Magnetic moments of Ni2GaGe4 (P4/mbm)

The starting structure is that of Mn2Ga5 (P4/mbm), with Mn replaced by Ni, and the Ga on one of its sites replaced by Ge.

Method
VASP relaxed the atoms and the lattice in PBE, with PBE PAW potentials (Ni_pv, Ga_d, Ge_d), a 520 eV cutoff, Gaussian smearing of 0.1 eV and 3×3×10 k-points along the computed cell's own vectors. The spins are collinear and spin–orbit coupling is left out, so no moment has an orbital part. An atom's moment is the part within a sphere round it, so the atoms' moments needn't add up to the cell's.

Computing times, on virtual CPUs of a shared Intel Xeon server
Method | k-points | Work | Runs | Total CPU time
PBE (VASP) | 3×3×10 | 1 cell of 14 atoms, relaxed | 7 | 8.2 h
A total includes any relaxation, mostly from another method's geometry, and further runs for band edges, spin states, other properties or references, whose cells and meshes can differ.

A machine-learned potential finds that the relaxed structure, once disturbed, distorts and gains about 166 meV per atom or more. The PBE formation energy is against the pure elements, each relaxed by the same method, and has no fitted corrections. In a test on known compounds, such values lay typically 0.05 eV per atom from measured enthalpies, and over 0.18 in one case of ten.

Structure
The crystal is tetragonal, P4/mbm (No. 127), with a = 8.954 Å, c = 2.756 Å. These and the sites are of the conventional cell, and the computed one has 14 atoms.

Element | Site | Position | Spin moment in PBE (μB)
Ni | 4h | 0.1693, 0.3307, 1/2 | 0.00
Ga | 2d | 0, 1/2, 0 | 0.00
Ge | 8i | 0.2025, 0.0801, 0 | 0.00

Results
Net spin moment of the 14-atom cell: PBE gives 0.00 μB
Formation energy: PBE gives 0.086 eV/atom
Volume: PBE gives 15.79 Å³ per atom

In PBE the state given has no atom with a moment of 0.1 μB or more, and no gap or one of under 0.1 eV. Its spins started with sizes of 1.5 μB on Ni. The crystal was first relaxed from a start with parallel spins, and two other patterns of signs were then tried at that geometry. Both ended with much the same moments as the first. An order that wasn't tried may lie lower. The relaxation kept the symmetry of the atoms and their starting spins. Any distortions of under 0.02 Å were then averaged out.

As the formation energy is positive, the crystal is unstable against its elements in this method.